Ga4PAs2Sb (R3m)

This crystal was built from Al4PAs2Sb (R3m; itself made from AlAs by substitution) by replacing Al by Ga.

How was it computed?
VASP relaxed the cell in PBEsol, with PBE PAW potentials (P, Ga_d, As, Sb), a 450 eV cutoff, Gaussian smearing of 0.1 eV. A copy was also relaxed with the machine-learned potential SevenNet-l3i5.

Computing times, on virtual CPUs of a shared server
Method | k-points | One run
PBEsol (VASP) | 10×10×10 | 5.1 min on 2 CPUs
SevenNet-l3i5 | n/a | under 1 s on 1 CPU
One run is the wall time to compute the 8-atom cell from scratch, at fixed geometry with those k-points, plus any analysis of its bands, orbitals and charges, which differs between methods.

The density of states is a broadened average over interpolated bands, and can be 20% or more from the value at the Fermi level itself. The orbitals' densities at the program's own Fermi level add up to more than the PBEsol density of states. Two such values in three are over 10% too low, and some by half. The formation energy's elemental references include orthorhombic P.

Where are the atoms?
Trigonal, R3m (No. 160, hexagonal axes), with a = 4.044 Å, c = 39.708 Å
Ga 3a (0, 0, 0.9964), 3a (0, 0, 0.7556), 3a (0, 0, 0.4995), 3a (0, 0, 0.2482)
P 3a (0, 0, 0.4400)
As 3a (0, 0, 0.1864), 3a (0, 0, 0.9350)
Sb 3a (0, 0, 0.6891)

What does the calculation predict?
Formation energy (eV/atom): PBEsol gives −0.246, SevenNet-l3i5 gives −0.284
Volume per atom (Å³): PBEsol gives 23.43, SevenNet-l3i5 gives 24.29
Bulk modulus (GPa): SevenNet-l3i5 gives 60
Density of states at E_F (states/eV per atom): PBEsol gives 0.02

It has no band gap in PBEsol.

What is known of its stability?
At 0 K, SevenNet-l3i5 finds no imaginary vibration in a supercell of 32 atoms.